Relaxed structures: Hf3TiS8

Sheets with different numbers of (0001) layers were taken from layered Hf3TiS8, stacked as in the bulk. Each sheet stands free in vacuum, and its atoms and in-plane lattice relaxed.

Hf3TiS8 (R-3m), relaxed in rVV10 (our DFT code):
{"group": "R-3m", "cell": {"a": 7.24, "c": 17.859}, "sites": [["Hf", "9e", 0, 0.5, 0], ["S", "6c", 0, 0, 0.251], ["S", "18h", 0.0104, 0.5052, 0.747], ["Ti", "3a", 0, 0, 0]]}

A sheet of Hf3TiS8 (R-3m), 1 layer, relaxed in HSE06+D3 (VASP):
12
Lattice="7.1362 0 0 -3.5681 6.1802 0 0 0 15.9415" pbc="T T F"
S 5.352 1.03 6.516
S 1.784 1.098 6.554
S 0.059 4.086 6.554
S 3.509 4.086 6.554
Hf 0 0 7.971
Hf 3.568 0 7.971
Hf -1.784 3.09 7.971
Ti 1.784 3.09 7.971
S 0.059 2.094 9.387
S 3.51 2.094 9.387
S 1.784 5.082 9.387
S -1.784 5.15 9.425

A sheet of Hf3TiS8 (R-3m), 1 layer, relaxed in rVV10 (our DFT code):
12
Lattice="7.2444 0 0 -3.6222 6.2739 0 0 0 15.9415" pbc="T T F"
S 5.433 1.046 6.498
S 1.811 1.111 6.539
S 0.056 4.15 6.539
S 3.566 4.15 6.539
Hf 0 0 7.971
Hf 3.622 0 7.971
Hf -1.811 3.137 7.971
Ti 1.811 3.137 7.971
S 0.056 2.124 9.403
S 3.566 2.124 9.403
S -1.811 5.228 9.443
S 1.811 5.163 9.403

A sheet of Hf3TiS8 (R-3m), 1 layer, relaxed in r2SCAN+D3(BJ) (our DFT code):
12
Lattice="7.1761 0 0 -3.588 6.2147 0 0 0 15.9415" pbc="T T F"
S 5.382 1.036 6.517
S 1.794 1.1 6.555
S 0.055 4.111 6.555
S 3.533 4.111 6.555
Hf 0 0 7.971
Hf 3.588 0 7.971
Hf -1.794 3.107 7.971
Ti 1.794 3.107 7.971
S 0.055 2.103 9.386
S 3.533 2.103 9.386
S 1.794 5.115 9.386
S -1.794 5.179 9.425

A sheet of Hf3TiS8 (R-3m), 2 layers, relaxed in HSE06+D3 (VASP):
24
Lattice="7.1304 0 0 -3.5652 6.1751 0 0 0 21.8943" pbc="T T F"
S 5.348 1.029 6.434
S 1.783 1.098 6.473
S 0.06 4.082 6.473
S 3.505 4.082 6.473
Hf 0.001 0 7.888
Hf 3.565 0 7.888
Hf -1.783 3.088 7.888
Ti 1.783 3.088 7.895
S 0.058 2.092 9.305
S 3.507 2.092 9.305
S -1.783 5.146 9.34
S 1.783 5.079 9.305
S 1.783 3.088 12.554
S -1.783 3.154 12.589
S -3.507 6.142 12.589
S -0.058 6.142 12.589
Hf 0.001 2.059 14.006
Hf 3.565 2.059 14.006
Ti -1.783 5.146 13.999
Hf 1.783 5.145 14.006
S 1.783 0.96 15.421
S -0.06 4.151 15.421
S 3.625 4.151 15.421
S 5.348 1.029 15.46

A sheet of Hf3TiS8 (R-3m), 2 layers, relaxed in rVV10 (our DFT code):
24
Lattice="7.245 0 0 -3.6225 6.2743 0 0 0 21.8943" pbc="T T F"
S 5.434 1.046 6.49
S 1.811 1.114 6.532
S 0.059 4.149 6.532
S 3.564 4.149 6.532
Hf -1.811 3.14 7.957
Ti 1.811 3.137 7.982
Hf -3.62 6.273 7.957
Hf -0.002 6.273 7.957
S 0.054 2.123 9.397
S 3.569 2.123 9.397
S -1.811 5.229 9.431
S 1.811 5.166 9.397
S 1.811 3.137 12.463
S -1.811 3.199 12.498
S -3.569 6.243 12.498
S -0.054 6.243 12.498
Hf 0.002 2.093 13.937
Hf 3.62 2.093 13.937
Ti -1.811 5.229 13.913
Hf 1.811 5.226 13.937
S 1.811 0.978 15.362
S 5.434 1.046 15.405
S -0.059 4.217 15.362
S 3.681 4.217 15.362

A sheet of Hf3TiS8 (R-3m), 2 layers, relaxed in r2SCAN+D3(BJ) (our DFT code):
24
Lattice="7.1722 0 0 -3.5861 6.2113 0 0 0 21.8943" pbc="T T F"
S 5.379 1.035 6.502
S 1.793 1.101 6.542
S 0.057 4.108 6.542
S 3.529 4.108 6.542
Hf -1.793 3.107 7.953
Ti 1.793 3.106 7.97
Hf -3.585 6.21 7.953
Hf -0.002 6.21 7.953
S 0.054 2.101 9.373
S 3.532 2.101 9.373
S 1.793 5.114 9.373
S -1.793 5.176 9.407
S 1.793 3.106 12.488
S -1.793 3.168 12.522
S -3.532 6.18 12.522
S -0.054 6.18 12.522
Hf 0.001 2.071 13.941
Hf 3.585 2.071 13.941
Ti -1.793 5.176 13.925
Hf 1.793 5.174 13.941
S 1.793 0.969 15.352
S 5.379 1.035 15.393
S -0.057 4.174 15.352
S 3.643 4.174 15.352

A sheet of Hf3TiS8 (R-3m), 3 layers, relaxed in HSE06+D3 (VASP):
36
Lattice="7.1314 0 0 -3.5657 6.176 0 0 0 27.8471" pbc="T T F"
S 5.348 1.029 6.301
S 1.783 1.098 6.339
S 0.06 4.083 6.339
S 3.506 4.083 6.339
Hf 0.001 0 7.755
Hf 3.565 0 7.755
Hf -1.783 3.089 7.755
Ti 1.783 3.088 7.762
S 0.058 2.092 9.172
S 3.508 2.092 9.172
S -1.783 5.147 9.207
S 1.783 5.08 9.172
S 1.783 3.088 12.472
S -1.783 3.156 12.509
S -3.507 6.142 12.509
S -0.059 6.142 12.509
Hf 0 2.059 13.924
Hf 3.566 2.059 13.924
Ti -1.783 5.147 13.924
Hf 1.783 5.147 13.924
S 1.783 0.961 15.338
S -0.059 4.151 15.338
S 3.624 4.151 15.338
S 5.348 1.029 15.375
S -1.783 5.147 18.64
S -0.058 2.025 18.675
S 3.623 2.025 18.675
S 1.783 5.213 18.675
Hf 1.783 1.029 20.092
Ti 5.348 1.029 20.085
Hf -0.001 4.118 20.092
Hf 3.566 4.118 20.092
S 3.625 0.034 21.508
S 7.072 0.034 21.508
S 5.348 3.019 21.508
S 1.783 3.088 21.546

A sheet of Hf3TiS8 (R-3m), 3 layers, relaxed in rVV10 (our DFT code):
36
Lattice="7.2462 0 0 -3.6231 6.2754 0 0 0 27.8471" pbc="T T F"
S 5.435 1.046 6.503
S 1.811 1.115 6.547
S 0.06 4.149 6.547
S 3.563 4.149 6.547
Hf -1.812 3.142 7.969
Ti 1.811 3.138 8.004
Hf -3.62 6.274 7.969
Hf -0.003 6.274 7.969
S 0.053 2.122 9.411
S 3.57 2.122 9.411
S -1.812 5.23 9.445
S 1.812 5.168 9.411
S 1.811 3.138 12.455
S -1.812 3.203 12.492
S -3.567 6.243 12.492
S -0.056 6.243 12.492
Hf 0 2.092 13.924
Hf 3.623 2.092 13.924
Ti -1.812 5.23 13.924
Hf 1.812 5.23 13.924
S 1.812 0.981 15.355
S 5.435 1.046 15.392
S -0.056 4.216 15.355
S 3.679 4.216 15.355
S -0.053 2.061 18.436
S 3.676 2.061 18.436
S -1.812 5.23 18.402
S 1.812 5.291 18.436
Ti 5.435 1.046 19.843
Hf 1.811 1.042 19.878
Hf -0.003 4.186 19.878
Hf 3.626 4.186 19.878
S 3.683 0.034 21.3
S 7.187 0.034 21.3
S 1.811 3.138 21.344
S 5.435 3.069 21.3

A sheet of Hf3TiS8 (R-3m), 3 layers, relaxed in r2SCAN+D3(BJ) (our DFT code):
36
Lattice="7.1711 0 0 -3.5855 6.2103 0 0 0 27.8471" pbc="T T F"
S 5.378 1.035 6.497
S 1.793 1.101 6.537
S 0.057 4.107 6.537
S 3.528 4.107 6.537
Hf -1.793 3.107 7.948
Hf -3.584 6.209 7.948
Hf -0.002 6.209 7.948
Ti 1.793 3.105 7.967
S 0.053 2.101 9.368
S 3.532 2.101 9.368
S 1.793 5.113 9.368
S -1.793 5.175 9.402
S 1.793 3.105 12.474
S -1.793 3.169 12.51
S -3.53 6.178 12.51
S -0.056 6.178 12.51
Hf 0 2.07 13.924
Hf 3.585 2.07 13.924
Ti -1.793 5.175 13.924
Hf 1.793 5.175 13.924
S 1.793 0.971 15.338
S -0.056 4.172 15.338
S 3.641 4.172 15.338
S 5.378 1.035 15.373
S -1.793 5.175 18.445
S -0.054 2.039 18.479
S 3.639 2.039 18.479
S 1.793 5.237 18.479
Hf 1.793 1.033 19.899
Ti 5.378 1.035 19.88
Hf -0.002 4.141 19.899
Hf 3.587 4.141 19.899
S 3.643 0.033 21.31
S 7.114 0.033 21.31
S 5.378 3.039 21.31
S 1.793 3.105 21.35
